Relaxed structures: NiAuSn4

Superlattices of NiAuSn4 and NiCuSn4 were built with (001) interfaces. Each has n planes of Au and then n of Cu, and n was varied. Each stands free: its atoms and lattice relaxed, so the two kinds of layer share one in-plane lattice. The two pure crystals are given unstrained, in the same structure.

Ni2CuAuSn8 (P4/mmm), 1 + 1 superlattice, relaxed in PBEsol (GPAW):
{"group": "P4/mmm", "cell": {"a": 4.476, "c": 12.859}, "sites": [["Au", "1d", 0.5, 0.5, 0.5], ["Cu", "1c", 0.5, 0.5, 0], ["Ni", "2g", 0, 0, 0.2433], ["Sn", "4i", 0, 0.5, 0.1237], ["Sn", "4i", 0, 0.5, 0.362]]}

Ni2CuAuSn8 (P4/mmm), 2 + 2 superlattice, relaxed in r2SCAN (VASP):
{"group": "P4/mmm", "cell": {"a": 4.49, "c": 26.111}, "sites": [["Au", "2h", 0.5, 0.5, 0.3713], ["Cu", "2h", 0.5, 0.5, 0.1213], ["Ni", "1a", 0, 0, 0], ["Ni", "1b", 0, 0, 0.5], ["Ni", "2g", 0, 0, 0.2432], ["Sn", "4i", 0, 0.5, 0.0594], ["Sn", "4i", 0, 0.5, 0.1833], ["Sn", "4i", 0, 0.5, 0.3022], ["Sn", "4i", 0, 0.5, 0.4403]]}

Ni2CuAuSn8 (P4/mmm), 2 + 2 superlattice, relaxed in PBEsol (GPAW):
{"group": "P4/mmm", "cell": {"a": 4.463, "c": 25.95}, "sites": [["Au", "2h", 0.5, 0.5, 0.3712], ["Cu", "2h", 0.5, 0.5, 0.1211], ["Ni", "1a", 0, 0, 0], ["Ni", "1b", 0, 0, 0.5], ["Ni", "2g", 0, 0, 0.2429], ["Sn", "4i", 0, 0.5, 0.0593], ["Sn", "4i", 0, 0.5, 0.1831], ["Sn", "4i", 0, 0.5, 0.302], ["Sn", "4i", 0, 0.5, 0.4403]]}

NiCuSn4 (P4/mmm), relaxed in PBEsol (GPAW):
{"group": "P4/mmm", "cell": {"a": 4.438, "c": 6.315}, "sites": [["Cu", "1d", 0.5, 0.5, 0.5], ["Ni", "1a", 0, 0, 0], ["Sn", "4i", 0, 0.5, 0.2442]]}
